Relaxed structures: WCo3

In WCo3, one Co atom in 18 was replaced by Ti or V. All runs used one cell of 24 atoms, in which the atoms and the lattice relaxed.

Ti substituting for Co in WCo3 (P63/mmc), 1 in 18, spin-polarized, relaxed in PBEsol:
24
Lattice="5.1025 0 4.0765 -2.5549 4.3762 4.0811 -2.5549 -4.3762 4.0811" pbc="T T T"
Co -0.004 -1.396 3.072
Co -1.222 0.697 3.076
Co 1.247 0.744 3.063
W -0.012 -2.978 5.018
Co -2.556 -2.946 5.101
Co -1.267 -0.743 5.096
Co 1.262 -0.747 5.078
Co 3.881 -0.709 5.077
Co 0.004 1.395 5.109
W -2.556 1.454 5.101
Co -1.335 3.667 5.121
W 2.558 1.398 5.179
Co 1.299 -3.632 7.135
W 2.649 -1.489 7.114
Ti -0.004 -1.237 7.139
Co -3.889 0.697 7.126
Co -1.298 0.753 7.127
W -0.004 2.926 7.139
Co 2.551 2.98 7.126
W -2.657 -1.489 7.165
Co 1.289 0.753 7.151
Co -1.27 -0.747 9.201
Co 1.258 -0.743 9.183
Co -0.013 1.395 9.17

V substituting for Co in WCo3 (P63/mmc), 1 in 18, spin-polarized, relaxed in PBEsol:
24
Lattice="5.061 0 4.0715 -2.5304 4.3824 4.0714 -2.5304 -4.3824 4.0714" pbc="T T T"
Co -0.003 -1.404 3.057
Co -1.212 0.706 3.063
Co 1.232 0.725 3.052
W -0.005 -2.958 5.029
Co -2.53 -2.952 5.089
Co -1.237 -0.718 5.083
Co 1.234 -0.727 5.072
Co 3.845 -0.706 5.077
Co 0.005 1.408 5.095
W 2.536 1.425 5.149
W -2.53 1.458 5.089
Co -1.314 3.676 5.102
Co 1.299 -3.658 7.127
W -2.561 -1.467 7.135
W 2.561 -1.467 7.115
V 0 -1.377 7.125
Co -3.849 0.706 7.115
Co -1.24 0.729 7.115
Co 1.24 0.729 7.135
W 0 2.929 7.125
Co 2.534 2.978 7.122
Co -1.234 -0.727 9.178
Co 1.238 -0.718 9.167
Co -0.005 1.408 9.155
